Tetragonal PtTe3 from first principles

This crystal was derived from SnTe3 (P4/mmm) by replacing Sn by Pt.

How was it computed?
VASP relaxed the cell in r2SCAN, with PBE PAW potentials (Te, Pt), a 500 eV cutoff, Gaussian smearing of 0.1 eV. That geometry also served for the hybrid HSE06 (VASP). A copy was also relaxed with PBEsol (VASP).

Computing times, on virtual CPUs of a shared Intel Xeon server
Method | k-points | One run
r2SCAN (VASP) | 8×8×6 | not given
r2SCAN (GPAW) | 8×8×6 | 2.4 min on 2 CPUs
PBEsol (VASP) | 8×8×6 | not given
MS-PBEl (VASP) | 8×8×6 | not given
SCAN (VASP) | 8×8×6 | not given
HSE06 (VASP) | 8×8×6 | not given
One run is the wall time to compute the 4-atom cell from scratch, at fixed geometry with those k-points, plus any analysis of its bands, orbitals and charges, which differs between methods. HSE06 (VASP) takes its exact exchange from every second k-point along each axis.

A machine-learned potential finds that this structure, once disturbed, distorts and gains at least 83 meV per atom. The Fermi velocity is from interpolated bands, which at times puts it 10 to 20% too low. HSE06 tends to make a metal's bands too wide and its moments too large, so a GGA is often nearer to measurement. The density of states is a broadened average over interpolated bands, and can be 20% or more from the value at the Fermi level itself.

Where are the atoms?
data_PtTe3
_symmetry_space_group_name_H-M 'P4/mmm'
_symmetry_Int_Tables_number 123
_cell_length_a 4.216
_cell_length_b 4.216
_cell_length_c 5.842
_cell_angle_alpha 90
_cell_angle_beta 90
_cell_angle_gamma 90
loop_
_atom_site_label
_atom_site_fract_x
_atom_site_fract_y
_atom_site_fract_z
Pt1 0 0 0
Te1 0 0 0.5
Te2 0.5 0.5 0
Te3 0.5 0.5 0.5

What does the calculation predict?
Formation energy (eV/atom): r2SCAN gives 0.092, PBEsol gives 0.065
Volume per atom (Å³): r2SCAN gives 25.96, PBEsol gives 25.17
Density of states at E_F (states/eV per atom): r2SCAN gives 0.47, HSE06 gives 0.36, PBEsol gives 0.47
Highest phonon at Γ (cm⁻¹): PBEsol gives 195
Mean Fermi velocity (10⁵ m/s): r2SCAN gives 9.8, HSE06 gives 12.7, PBEsol gives 9.9

It has no band gap in r2SCAN, and the states at the Fermi level are mainly Te p and Pt d. It has none in HSE06 either.

What is known of its stability?
At 0 K, the machine-learned potential PET-OMAD-S finds it unstable, with imaginary vibration in a supercell of 32 atoms (down to 72i cm⁻¹). In r2SCAN it is unstable against its elements.